Relaxed structures: MgScGa

Films of MgScGa with (001) faces were cut to different thicknesses. Each has the bulk's composition, and bare surfaces. Indices refer to the conventional cell of the ordered crystal (Pnma). The in-plane lattice was held at the bulk's, and all atoms relaxed.

MgScGa (Pnma), relaxed in PBEsol (GPAW):
{"group": "Pnma", "cell": {"a": 6.524, "b": 4.329, "c": 8.336}, "sites": [["Ga", "4c", 0.2282, 0.25, 0.1249], ["Mg", "4c", 0.1597, 0.25, 0.4453], ["Sc", "4c", 0.0365, 0.25, 0.8121]]}

The (001) surface of MgScGa (Pnma), 4.1 Å film, relaxed in r2SCAN (VASP):
6
Lattice="6.8233 0 0 0 4.261 0 0 0 16.2126" pbc="T T F"
Mg 5.065 3.196 6.342
Ga 2.306 3.196 7.252
Sc 0.426 1.065 7.903
Sc 3.838 1.065 8.31
Ga 5.717 3.196 8.96
Mg 1.653 3.196 9.87

The (001) surface of MgScGa (Pnma), 4.1 Å film, relaxed in PBEsol (GPAW):
6
Lattice="6.523 0 0 0 4.3288 0 0 0 16.2126" pbc="T T F"
Mg 5.024 3.247 6.346
Ga 2.073 3.247 7.184
Sc 0.357 1.082 7.99
Sc 3.619 1.082 8.222
Ga 5.334 3.247 9.029
Mg 1.762 3.247 9.866

The (001) surface of MgScGa (Pnma), 8.3 Å film, relaxed in r2SCAN (VASP):
12
Lattice="6.8233 0 0 0 4.261 0 0 0 20.3548" pbc="T T F"
Mg 5.767 3.196 6.412
Ga 1.726 3.196 7.043
Sc 3.568 1.065 7.644
Sc 0.178 1.065 8.475
Ga 5.141 3.196 9.127
Mg 2.31 3.196 9.698
Mg 4.513 1.065 10.657
Ga 1.683 1.065 11.228
Sc 6.645 3.196 11.88
Sc 3.256 3.196 12.711
Ga 5.097 1.065 13.312
Mg 1.056 1.065 13.943

The (001) surface of MgScGa (Pnma), 8.3 Å film, relaxed in PBEsol (GPAW):
12
Lattice="6.523 0 0 0 4.3288 0 0 0 20.3548" pbc="T T F"
Mg 5.361 3.247 6.364
Ga 1.731 3.247 6.969
Sc 3.429 1.082 7.708
Sc 0.176 1.082 8.338
Ga 5.002 3.247 9.16
Mg 2.101 3.247 9.685
Mg 4.422 1.082 10.67
Ga 1.521 1.082 11.195
Sc 6.347 3.247 12.017
Sc 3.094 3.247 12.647
Ga 4.792 1.082 13.386
Mg 1.162 1.082 13.991

The (001) surface of MgScGa (Pnma), 12.4 Å film, relaxed in r2SCAN (VASP):
18
Lattice="6.8233 0 0 0 4.261 0 0 0 24.4969" pbc="T T F"
Mg 5.776 3.196 6.447
Ga 1.743 3.196 7.083
Sc 3.585 1.065 7.68
Sc 0.211 1.065 8.524
Ga 5.146 3.196 9.131
Mg 2.384 3.196 9.723
Mg 4.504 1.065 10.692
Ga 1.67 1.065 11.168
Sc 6.659 3.196 11.689
Sc 3.248 3.196 12.808
Ga 5.082 1.065 13.329
Mg 1.092 1.065 13.805
Mg 5.796 3.196 14.774
Ga 1.734 3.196 15.365
Sc 3.622 1.065 15.973
Sc 0.173 1.065 16.817
Ga 5.154 3.196 17.414
Mg 2.365 3.196 18.05

The (001) surface of MgScGa (Pnma), 12.4 Å film, relaxed in PBEsol (GPAW):
18
Lattice="6.523 0 0 0 4.3288 0 0 0 24.4969" pbc="T T F"
Mg 5.403 3.247 6.382
Ga 1.777 3.247 7.002
Sc 3.46 1.082 7.703
Sc 0.221 1.082 8.42
Ga 4.996 3.247 9.131
Mg 2.201 3.247 9.698
Mg 4.381 1.082 10.673
Ga 1.506 1.082 11.137
Sc 6.339 3.247 11.777
Sc 3.077 3.247 12.72
Ga 4.768 1.082 13.36
Mg 1.12 1.082 13.824
Mg 5.462 3.247 14.799
Ga 1.735 3.247 15.366
Sc 3.482 1.082 16.077
Sc 0.198 1.082 16.794
Ga 5.039 3.247 17.495
Mg 2.141 3.247 18.115

The (001) surface of MgScGa (Pnma), 16.6 Å film, relaxed in r2SCAN (VASP):
24
Lattice="6.8233 0 0 0 4.261 0 0 0 28.6391" pbc="T T F"
Mg 5.724 3.196 6.457
Ga 1.718 3.196 7.093
Sc 3.553 1.065 7.702
Sc 0.165 1.065 8.525
Ga 5.107 3.196 9.149
Mg 2.334 3.196 9.741
Mg 4.474 1.065 10.698
Ga 1.617 1.065 11.189
Sc 6.622 3.196 11.698
Sc 3.22 3.196 12.805
Ga 5.068 1.065 13.321
Mg 1.03 1.065 13.833
Mg 5.793 3.196 14.806
Ga 1.755 3.196 15.318
Sc 3.603 1.065 15.834
Sc 0.201 1.065 16.941
Ga 5.206 3.196 17.45
Mg 2.349 3.196 17.941
Mg 4.489 1.065 18.899
Ga 1.717 1.065 19.49
Sc 6.658 3.196 20.114
Sc 3.27 3.196 20.937
Ga 5.105 1.065 21.547
Mg 1.1 1.065 22.182

The (001) surface of MgScGa (Pnma), 16.6 Å film, relaxed in PBEsol (GPAW):
24
Lattice="6.523 0 0 0 4.3288 0 0 0 28.6391" pbc="T T F"
Mg 5.361 3.247 6.377
Ga 1.74 3.247 7.015
Sc 3.424 1.082 7.705
Sc 0.187 1.082 8.412
Ga 4.959 3.247 9.121
Mg 2.164 3.247 9.708
Mg 4.349 1.082 10.662
Ga 1.455 1.082 11.142
Sc 6.299 3.247 11.762
Sc 3.047 3.247 12.736
Ga 4.763 1.082 13.321
Mg 1.053 1.082 13.834
Mg 5.47 3.247 14.805
Ga 1.76 3.247 15.318
Sc 3.476 1.082 15.903
Sc 0.224 1.082 16.877
Ga 5.068 3.247 17.497
Mg 2.174 3.247 17.978
Mg 4.359 1.082 18.931
Ga 1.564 1.082 19.518
Sc 6.336 3.247 20.227
Sc 3.099 3.247 20.934
Ga 4.783 1.082 21.624
Mg 1.162 1.082 22.262
